Relaxed structures: RbLaS2

One point defect at a time was put into strained RbLaS2: S vacancy; Rb vacancy; La-on-Rb antisite. The perfect cell has 28 atoms. Its lattice was held, and the atoms relaxed.

RbLaS2 (R-3m), under -2% of biaxial strain in the (0001) plane, relaxed in PBE (VASP):
{"group": "R-3m", "cell": {"a": 4.238, "c": 23.38}, "sites": [["La", "3b", 0, 0, 0.5], ["Rb", "3a", 0, 0, 0], ["S", "6c", 0, 0, 0.2333]]}

A neutral S vacancy in RbLaS2 (R-3m), under -2% of biaxial strain in the (0001) plane, 28-atom cell, spin-polarized, relaxed in PBE (VASP):
{"group": "R3", "cell": {"a": 11.213, "c": 23.38}, "sites": [["La", "3a", 0, 0, 0.3587], ["La", "9b", 0.049, 0.2456, 0.0212], ["La", "9b", 0.1421, 0.7127, 0.3577], ["Rb", "3a", 0, 0, 0.857], ["Rb", "9b", 0.0485, 0.2374, 0.5238], ["Rb", "9b", 0.1415, 0.7143, 0.8579], ["S", "3a", 0, 0, 0.6241], ["S", "9b", 0.0475, 0.2371, 0.2897], ["S", "9b", 0.0488, 0.2414, 0.7576], ["S", "9b", 0.1427, 0.7175, 0.091], ["S", "9b", 0.1438, 0.7137, 0.6243]]}

A neutral Rb vacancy in RbLaS2 (R-3m), under -2% of biaxial strain in the (0001) plane, 28-atom cell, relaxed in PBE (VASP):
{"group": "R-3", "cell": {"a": 11.213, "c": 23.38}, "sites": [["La", "3b", 0, 0, 0.5], ["La", "18f", 0.0482, 0.2373, 0.1654], ["Rb", "18f", 0.0547, 0.2482, 0.6668], ["S", "6c", 0, 0, 0.2333], ["S", "18f", 0.0485, 0.2418, 0.8982], ["S", "18f", 0.0489, 0.2379, 0.4332]]}

A neutral La-on-Rb antisite in RbLaS2 (R-3m), under -2% of biaxial strain in the (0001) plane, 28-atom cell, spin-polarized, relaxed in PBE (VASP):
{"group": "R-3", "cell": {"a": 11.213, "c": 23.38}, "sites": [["La", "3a", 0, 0, 0], ["La", "3b", 0, 0, 0.5], ["La", "18f", 0.043, 0.2372, 0.1646], ["Rb", "18f", 0.0456, 0.2316, 0.667], ["S", "6c", 0, 0, 0.2302], ["S", "18f", 0.0401, 0.2205, 0.9099], ["S", "18f", 0.0532, 0.2424, 0.4344]]}
